Relaxed structures: MgNi2O4

In MgNi2O4, a fraction x of the Mg atoms was replaced by Ca. Every composition used one cell of 14 atoms with 2 of these sites, and the atoms and the lattice relaxed.

MgNi2O4 (I41/a), spin-polarized, relaxed in r2SCAN (VASP):
{"group": "I4_1/a", "origin": 2, "cell": {"a": 5.851, "c": 8.068}, "sites": [["Mg", "4a", 0, 0.25, 0.125], ["Ni", "8d", 0, 0, 0.5], ["O", "16f", 0.0258, 0.0215, 0.7337]]}

CaMgNi4O8 (I-4), spin-polarized, relaxed in PBE (VASP):
{"group": "I-4", "cell": {"a": 6.09, "c": 8.267}, "sites": [["Ca", "2c", 0, 0.5, 0.25], ["Mg", "2a", 0, 0, 0], ["Ni", "8g", 0.0078, 0.7518, 0.6253], ["O", "8g", 0.0307, 0.2701, 0.8574], ["O", "8g", 0.0386, 0.7883, 0.3991]]}

CaNi2O4 (I41/a), spin-polarized, relaxed in r2SCAN (VASP):
{"group": "I4_1/a", "origin": 2, "cell": {"a": 6.017, "c": 8.723}, "sites": [["Ca", "4b", 0, 0.25, 0.625], ["Ni", "8c", 0, 0, 0], ["O", "16f", 0.0447, 0.0248, 0.215]]}
